TiIrCoAl (F-43m)

The starting structure is a calculated one from the Open Quantum Materials Database.

Structure relaxed by r2SCAN in our DFT code. Also run on that structure: PBEsol+SOC (VASP). Relaxed separately: the hybrid HSE06 (our DFT code) and PBEsol (our DFT code).

Computing times, on virtual CPUs of a shared AMD EPYC server
Method | k-points | One run
r2SCAN (our DFT code) | 12×12×12 | 47 s on 1 CPU
r2SCAN (VASP) | 12×12×12 | not given
PBEsol (our DFT code) | 12×12×12 | 34 s on 1 CPU
PBEsol+SOC (VASP) | 12×12×12 | not given
MS-PBEl (VASP) | 12×12×12 | not given
r2SCAN+rVV10 (our DFT code) | 12×12×12 | 24 s on 1 CPU
HSE06 (our DFT code) | 10×10×10 | 34 s on 8 CPUs
PBEsol+DMFT (w2dynamics) | 18×18×18 | not given
One run is the wall time to compute the 4-atom cell from scratch, at fixed geometry with those k-points, plus any analysis of its bands, orbitals and charges, which differs between methods. DMFT's k-points and times are for primitive cells, which can have fewer atoms, and one run covers its bands and all the iterations of its loop.

r2SCAN tends to overstate a metal's moments. HSE06 tends to make a metal's bands too wide and its moments too large, so a GGA is often nearer to measurement. The density of states is a broadened average over interpolated bands, and can be 20% or more from the value at the Fermi level itself. Bulk TiIrCoAl was computed with parallel spins. At its relaxed geometry under PBEsol, one antiparallel start ends within 15 meV per magnetic atom, so the true order is left open. That test may not hold for r2SCAN, which finds much larger moments. A review of the runs doubts the density of states from PBEsol (our DFT code) and PBEsol+SOC (VASP), as the average over energy may be far from the value at the Fermi level itself, and can even change the other way.

data_TiIrCoAl
_symmetry_space_group_name_H-M 'F-43m'
_symmetry_Int_Tables_number 216
_cell_length_a 5.992
_cell_length_b 5.992
_cell_length_c 5.992
_cell_angle_alpha 90
_cell_angle_beta 90
_cell_angle_gamma 90
loop_
_atom_site_label
_atom_site_fract_x
_atom_site_fract_y
_atom_site_fract_z
Al1 0 0 0.5
Ti1 0 0 0
Co1 0.25 0.25 0.25
Ir1 0.25 0.25 0.75

Property | r2SCAN | HSE06 | PBEsol | PBEsol+SOC
Formation energy (eV/atom) | −0.906 | −1.047 | −0.810 | n/a
Spin moment per atom (μB) | 0.25 | 0.25 | 0.25 | 0.25
Volume per atom (Å³) | 13.44 | 13.54 | 13.17 | n/a
Bulk modulus (GPa) | n/a | 200 | 219 | n/a
Density of states at E_F (states/eV per atom) | 0.27 | 0.21 | 0.38 | 0.39
Shear modulus (GPa) | n/a | 110 | 96 | n/a
Debye temperature from elasticity (K) | n/a | 462 | 431 | n/a

It has no band gap in r2SCAN. It has none in HSE06 either. The machine-learned potential SevenNet-l3i5 disagrees on the shear modulus, giving 24 GPa. Dynamical mean-field theory (PBEsol+DMFT in w2dynamics; U = 7.3 eV and J = 0.88 eV on Co d; U = 3.7 eV and J = 0.57 eV on Ti d) describes the paramagnet at 600 K. Such results depend on U and J. The paramagnet is a metal whose quasiparticles are damped, so its mass enhancement is rough. It has a mass enhancement of 2.2 and unscreened d moments of up to 0.7 μB.

At 0 K, r2SCAN finds no imaginary vibration at the zone centre.